Hexagonal Ba2Zn2SiIn from first principles

Ba2Zn2SiIn was built from Ba2Zn2SiSn (P-6m2) by replacing Sn by In.

Method
The geometry is from r2SCAN (our DFT code, 500 eV cutoff) under symmetry constraints. Values from the hybrid HSE06 (our DFT code), PBEsol (our DFT code) and the machine-learned potential MACE-MPA-0 follow a separate relaxation.

Computing times, on virtual CPUs of a shared AMD EPYC server
Method | k-points | One run
r2SCAN (our DFT code) | 10×10×4 | 62 s on 1 CPU
PBEsol (our DFT code) | 10×10×4 | 32 s on 1 CPU
LAK (VASP) | 10×10×4 | not given
mBEEF (VASP) | 10×10×4 | not given
HSE06 (our DFT code) | 8×8×3 | 46 s on 4 CPUs
MACE-MPA-0 | n/a | under 1 s on 1 CPU
One run is the wall time to compute the 6-atom cell from scratch, at fixed geometry with those k-points, plus any analysis of its bands, orbitals and charges, which differs between methods.

HSE06 tends to make a metal's bands too wide and its moments too large, so a GGA is often nearer to measurement. The density of states is a broadened average over interpolated bands, and can be 20% or more from the value at the Fermi level itself.

Structure
The crystal is hexagonal (P-6m2). Its primitive cell in extended XYZ format, in Å:
6
Lattice="4.5008 0 0 -2.2504 3.8978 0 0 0 10.1838" pbc="T T T"
Si 2.25 1.299 0
Zn 0 2.599 0
Zn 2.25 1.299 5.092
In 0 2.599 5.092
Ba 0 0 2.391
Ba 0 0 7.793

Stability
At 0 K, r2SCAN finds no imaginary vibration at the zone centre.

Properties
Property | Method and value
Formation energy (eV/atom) | r2SCAN gives −0.406, HSE06 gives −0.350, PBEsol gives −0.320, MACE-MPA-0 gives −0.316
Volume per atom (Å³) | r2SCAN gives 29.78, HSE06 gives 30.27, PBEsol gives 28.51, MACE-MPA-0 gives 30.68
Bulk modulus (GPa) | HSE06 gives 37, PBEsol gives 40, MACE-MPA-0 gives 33
Density of states at E_F (states/eV per atom) | r2SCAN gives 0.49, HSE06 gives 0.38, PBEsol gives 0.56
Shear modulus (GPa) | PBEsol gives 20, MACE-MPA-0 gives 16
Debye temperature from elasticity (K) | PBEsol gives 209, MACE-MPA-0 gives 194
Highest phonon at Γ (cm⁻¹) | r2SCAN gives 229, HSE06 gives 231, PBEsol gives 237, MACE-MPA-0 gives 195

It has no band gap in r2SCAN, and the states at the Fermi level are mainly In p. It has none in HSE06 either.